Relaxed structures: Ga5As4Sb

In Ga5As4Sb, every Ga atom was replaced by Al or In. Each began in the structure of Ga5As4Sb, and the atoms and the lattice relaxed within its symmetry.

Al5As4Sb (R3m), held on the lattice of Ga5As4Sb, relaxed in PBE (VASP):
{"group": "R3m", "cell": {"a": 4.134, "c": 50.644}, "sites": [["Al", "3a", 0, 0, 0.2035], ["Al", "3a", 0, 0, 0.3982], ["Al", "3a", 0, 0, 0.6017], ["Al", "3a", 0, 0, 0.7963], ["Al", "3a", 0, 0, 0], ["As", "3a", 0, 0, 0.3491], ["As", "3a", 0, 0, 0.5526], ["As", "3a", 0, 0, 0.7473], ["As", "3a", 0, 0, 0.9508], ["Sb", "3a", 0, 0, 0.1505]]}
